Relaxed structures: Au3Ag7Al

One point defect at a time was put into Au3Ag7Al: Ag vacancy (next to 9 Ag and 3 Au); Au vacancy. The perfect cell has 33 atoms. Its lattice was held, and the atoms relaxed.

Au3Ag7Al (P3), relaxed in r2SCAN+D3(BJ)-ATM:
{"group": "P3", "cell": {"a": 5.694, "c": 6.996}, "sites": [["Ag", "1a", 0, 0, 0.9994], ["Ag", "3d", 0.0008, 0.5003, 0.0068], ["Ag", "3d", 0.3368, 0.1686, 0.3383], ["Al", "1b", "1/3", "2/3", 0.3634], ["Au", "3d", 0.1671, 0.3344, 0.6676]]}

A neutral Ag vacancy (next to 9 Ag and 3 Au) in Au3Ag7Al (P3), 33-atom cell, relaxed in r2SCAN:
{"group": "R3", "cell": {"a": 9.901, "c": 21.081}, "sites": [["Ag", "3a", 0, 0, 0.3328], ["Ag", "3a", 0, 0, 0.9985], ["Ag", "9b", 0.0009, 0.8318, 0.4462], ["Ag", "9b", 0.0014, 0.8346, 0.778], ["Ag", "9b", 0.0053, 0.5025, 0.3351], ["Ag", "9b", 0.1658, 0.6685, 0.7786], ["Ag", "9b", 0.166, 0.3334, 0.002], ["Ag", "9b", 0.1686, 0.3385, 0.3361], ["Al", "9b", 0.0001, 0.3319, 0.4555], ["Au", "9b", 0.0037, 0.1697, 0.2223], ["Au", "9b", 0.1637, 0.0012, 0.5584], ["Au", "9b", 0.1667, 0.4969, 0.5553]]}

A neutral Ag vacancy (next to 9 Ag and 3 Au) in Au3Ag7Al (P3), 33-atom cell, relaxed in PBEsol:
{"group": "R3", "cell": {"a": 9.802, "c": 20.813}, "sites": [["Ag", "3a", 0, 0, 0.3339], ["Ag", "3a", 0, 0, 0.9993], ["Ag", "9b", 0.0009, 0.8315, 0.4469], ["Ag", "9b", 0.0015, 0.8348, 0.7782], ["Ag", "9b", 0.0048, 0.5023, 0.335], ["Ag", "9b", 0.1658, 0.6686, 0.779], ["Ag", "9b", 0.1663, 0.3335, 0.0018], ["Ag", "9b", 0.1686, 0.338, 0.336], ["Al", "9b", 0.0001, 0.3322, 0.4532], ["Au", "9b", 0.0038, 0.1698, 0.2227], ["Au", "9b", 0.1641, 0.0013, 0.5586], ["Au", "9b", 0.1665, 0.4969, 0.5555]]}

A neutral Ag vacancy (next to 9 Ag and 3 Au) in Au3Ag7Al (P3), 33-atom cell, relaxed in r2SCAN+D3(BJ)-ATM:
{"group": "R3", "cell": {"a": 9.862, "c": 20.987}, "sites": [["Ag", "3a", 0, 0, 0.3331], ["Ag", "3a", 0, 0, 0.9988], ["Ag", "9b", 0.001, 0.8315, 0.4465], ["Ag", "9b", 0.0015, 0.8348, 0.778], ["Ag", "9b", 0.0054, 0.5027, 0.335], ["Ag", "9b", 0.1658, 0.6687, 0.7787], ["Ag", "9b", 0.1662, 0.3334, 0.0019], ["Ag", "9b", 0.1688, 0.3386, 0.3361], ["Al", "9b", 0.0013, 0.3346, 0.1215], ["Au", "9b", 0.0038, 0.1697, 0.2224], ["Au", "9b", 0.1638, 0.0013, 0.5585], ["Au", "9b", 0.1667, 0.4968, 0.5553]]}

A neutral Au vacancy in Au3Ag7Al (P3), 33-atom cell, relaxed in r2SCAN:
32
Lattice="-2.8581 4.9504 7.027 -2.8581 -4.9504 7.027 5.7162 0 7.027" pbc="T T T"
Au 1.375 -0.881 4.666
Au -1.438 -0.828 4.688
Au -0.021 1.699 4.663
Ag 0.002 0.009 7.004
Ag -1.407 2.478 7.033
Ag -1.434 -2.476 7.072
Ag 1.432 -2.469 7.083
Ag -2.857 -0.002 7.111
Ag 2.866 -0.011 7.057
Ag 1.426 2.484 7.081
Ag -1.416 -4.14 9.371
Ag 0.008 -1.662 9.421
Ag -1.437 0.833 9.418
Ag 4.28 0.822 9.39
Ag 1.454 0.852 9.391
Ag -2.875 3.273 9.35
Al 2.856 -1.661 9.606
Al -2.864 -1.632 9.648
Al 0.012 3.294 9.598
Au 2.806 -3.292 11.723
Au -1.485 -0.839 11.725
Au 1.454 -0.751 11.731
Au -0.006 1.658 11.727
Au 1.399 4.172 11.699
Ag 1.438 -2.479 14.114
Ag -2.857 -0.016 14.067
Ag 0.003 -0.009 14.064
Ag 1.43 2.471 14.085
Ag -1.427 0.828 16.418
Ag 0.068 -1.657 16.513
Ag 1.458 0.787 16.525
Ag 0.038 -0.028 20.981

A neutral Au vacancy in Au3Ag7Al (P3), 33-atom cell, relaxed in PBEsol:
32
Lattice="-2.8296 4.901 6.9376 -2.8296 -4.901 6.9376 5.6591 0 6.9376" pbc="T T T"
Au 1.37 -0.862 4.612
Au -1.426 -0.818 4.633
Au -0.013 1.679 4.607
Ag 0.002 0.01 6.934
Ag -1.397 2.456 6.935
Ag -1.417 -2.45 6.975
Ag 1.412 -2.447 6.987
Ag -2.828 0.002 7.017
Ag 2.835 -0.01 6.965
Ag 1.413 2.457 6.989
Ag -2.842 3.239 9.244
Ag -1.402 -4.095 9.257
Ag 0.007 -1.644 9.307
Ag -1.421 0.827 9.303
Ag 1.442 0.843 9.287
Ag 4.238 0.811 9.276
Al 2.828 -1.645 9.438
Al 0.012 3.262 9.424
Al -2.832 -1.617 9.481
Au 2.78 -3.258 11.578
Au -1.463 -0.832 11.579
Au 1.434 -0.754 11.591
Au -0.01 1.642 11.583
Au 1.386 4.121 11.556
Ag -5.627 -0.025 13.797
Ag 1.423 -2.453 13.936
Ag -2.832 -0.015 13.883
Ag 0.002 -0.008 13.907
Ag 1.414 2.446 13.907
Ag -1.416 0.82 16.22
Ag 0.066 -1.643 16.309
Ag 1.444 0.78 16.32

A neutral Au vacancy in Au3Ag7Al (P3), 33-atom cell, relaxed in r2SCAN+D3(BJ)-ATM:
32
Lattice="-2.8468 4.9308 6.9956 -2.8468 -4.9308 6.9956 5.6936 0 6.9956" pbc="T T T"
Au 1.375 -0.87 4.646
Au -0.027 1.697 4.639
Au -1.433 -0.825 4.668
Ag -1.428 -2.463 7.04
Ag 1.422 -2.459 7.049
Ag 0.002 0.012 6.976
Ag 2.853 -0.008 7.02
Ag -1.409 2.472 6.987
Ag -2.848 0.001 7.078
Ag 1.418 2.476 7.05
Ag -1.408 -4.122 9.332
Ag 4.262 0.814 9.347
Ag -2.859 3.257 9.313
Ag 0.008 -1.657 9.383
Ag -1.427 0.834 9.373
Ag 1.452 0.848 9.354
Al 0.015 3.282 9.542
Al 2.844 -1.658 9.553
Al -2.85 -1.625 9.589
Au 1.402 4.146 11.65
Au 2.802 -3.283 11.673
Au -1.487 -0.829 11.671
Au 1.444 -0.754 11.682
Au -0.007 1.651 11.677
Ag 1.429 -2.47 14.049
Ag -2.851 -0.011 13.995
Ag 0.001 -0.01 14.01
Ag 1.421 2.46 14.028
Ag -1.422 0.822 16.349
Ag 0.075 -1.656 16.449
Ag 1.46 0.779 16.465
Ag 0.037 -0.028 20.893
